Cubic LiTaRhGa from first principles

LiTaRhGa was derived from LiTaRhAl (F-43m) by replacing Al by Ga.

How was it computed?
The geometry is from r2SCAN (VASP, 520 eV cutoff) under symmetry constraints. Single-point runs followed with the hybrid HSE06 (VASP).

Computing times, on virtual CPUs of a shared Intel Xeon server
Method | k-points | One run
r2SCAN (VASP) | 9×9×9 | not given
MS2 (GPAW) | 9×9×9 | 58 s on 2 CPUs
mTASK (VASP) | 9×9×9 | not given
DD-PBE0 (VASP) | 5×5×5 | not given
HSE06 (VASP) | 5×5×5 | not given
RPA@r2SCAN (VASP) | n/a | not given
One run is the wall time to compute the 4-atom cell from scratch, at fixed geometry with those k-points, plus any analysis of its bands, orbitals and charges, which differs between methods. One run of DD-PBE0 (VASP) leaves out the run for its permittivity. The RPA's time for a cell covers about twenty starts of its program, on the primitive cell and several k-meshes, which count as one run.

A mobility here is the drift mobility that phonons alone allow, with no impurities, defects or alloy disorder; a Hall mobility can be 0.6 to 2 times that. It is from the Boltzmann equation at the r2SCAN geometry, with bands fitted to a separate HSE06 run and spin–orbit coupling added. The phonons and couplings are PBEsol's, as the program for them takes no meta-GGA. The phonons are adjusted to match the speeds of sound and zone-centre vibrations of r2SCAN (VASP), and PBEsol's permittivity is lowered by a rule tuned to measured ones. In tests with r2SCAN the mobility was 0.7 to 1.2 times the highest measured one for the purest crystals (Si, Ge, GaAs and InP). Across 33 crystals this ratio was typically 1.3, as it was with PBEsol, and between 0.8 and 5 in four cases out of five. A change of under about 10% can be numerical.

What does the calculation predict?
Method | Band gap (eV) | Formation energy (eV/atom) | Volume per atom (Å³) | Electron mobility at 300 K (mean over directions), in cm²/(V s)
r2SCAN | 1.07 | −0.551 | 14.14 | 292
HSE06 | 1.47 | n/a | n/a | n/a

In r2SCAN the gap is indirect; the valence edge is mainly Rh d and Ga p; the conduction edge is mainly Ta d.

What is known of its stability?
At 0 K, r2SCAN finds no imaginary vibration at the zone centre. The RPA's numerical error is about 5 meV per atom in a crystal with a clear gap and 15 in one without, or at times three times that, so it doesn't resolve smaller differences. In RPA@r2SCAN (VASP), at the r2SCAN geometry, this crystal's formation energy from the elements is −0.524 eV/atom.

Where are the atoms?
{"space_group": "F-43m (No. 216)", "abc_angstrom": [6.094, 6.094, 6.094], "angles": [90, 90, 90], "sites": [["Li", "4a", 0, 0, 0], ["Ga", "4d", 0.25, 0.25, 0.75], ["Rh", "4b", 0, 0, 0.5], ["Ta", "4c", 0.25, 0.25, 0.25]]}